Relaxed structures: InAlO3

In InAlO3, one Al atom in 8 was replaced by Zn, Ge or Pb. All runs used one cell of 40 atoms, in which the atoms and the lattice relaxed.

Zn substituting for Al in InAlO3 (R3c), 1 in 8, spin-polarized, relaxed in PBEsol (VASP):
{"group": "R3", "cell": {"a": 10.35, "c": 13.468}, "sites": [["Al", "3a", 0, 0, 0.6487], ["Al", "9b", 0.0016, 0.5016, 0.6491], ["Al", "9b", 0.1664, 0.8331, 0.4826], ["In", "3a", 0, 0, 0.365], ["In", "3a", 0, 0, 0.8682], ["In", "9b", 0.0031, 0.5011, 0.3684], ["In", "9b", 0.1667, 0.8323, 0.202], ["O", "9b", 0.0316, 0.3595, 0.0792], ["O", "9b", 0.0331, 0.6721, 0.5755], ["O", "9b", 0.0338, 0.1723, 0.5774], ["O", "9b", 0.0344, 0.8501, 0.0752], ["O", "9b", 0.1394, 0.6705, 0.0772], ["O", "9b", 0.1409, 0.4675, 0.5782], ["O", "9b", 0.1612, 0.1318, 0.7433], ["O", "9b", 0.167, 0.0251, 0.2496], ["Zn", "3a", 0, 0, 0.1444]]}

Ge substituting for Al in InAlO3 (R3c), 1 in 8, relaxed in PBEsol (VASP):
{"group": "R3", "cell": {"a": 10.362, "c": 13.335}, "sites": [["Al", "3a", 0, 0, 0.6488], ["Al", "9b", 0.1664, 0.334, 0.9819], ["Al", "9b", 0.1668, 0.3346, 0.4816], ["Ge", "3a", 0, 0, 0.151], ["In", "3a", 0, 0, 0.3784], ["In", "3a", 0, 0, 0.8701], ["In", "9b", 0.0032, 0.5006, 0.3699], ["In", "9b", 0.1675, 0.8291, 0.2057], ["O", "9b", 0.0307, 0.8608, 0.0788], ["O", "9b", 0.0358, 0.6709, 0.5767], ["O", "9b", 0.0359, 0.3623, 0.0761], ["O", "9b", 0.0369, 0.1716, 0.5747], ["O", "9b", 0.1358, 0.6728, 0.0759], ["O", "9b", 0.1368, 0.4656, 0.5764], ["O", "9b", 0.1579, 0.0237, 0.2445], ["O", "9b", 0.1617, 0.1304, 0.7417]]}

Pb substituting for Al in InAlO3 (R3c), 1 in 8, spin-polarized, relaxed in PBEsol (VASP):
{"group": "R3", "cell": {"a": 10.471, "c": 13.685}, "sites": [["Al", "3a", 0, 0, 0.6496], ["Al", "9b", 0.1644, 0.8304, 0.9803], ["Al", "9b", 0.1663, 0.8321, 0.4811], ["In", "3a", 0, 0, 0.3691], ["In", "3a", 0, 0, 0.8658], ["In", "9b", 0.0097, 0.5024, 0.3646], ["In", "9b", 0.171, 0.8274, 0.2003], ["O", "9b", 0.0287, 0.3557, 0.0836], ["O", "9b", 0.0314, 0.6719, 0.5735], ["O", "9b", 0.0329, 0.8304, 0.0729], ["O", "9b", 0.0359, 0.1711, 0.5782], ["O", "9b", 0.1415, 0.6673, 0.078], ["O", "9b", 0.1436, 0.4701, 0.5814], ["O", "9b", 0.1607, 0.1293, 0.7433], ["O", "9b", 0.169, 0.0176, 0.255], ["Pb", "3a", 0, 0, 0.1391]]}
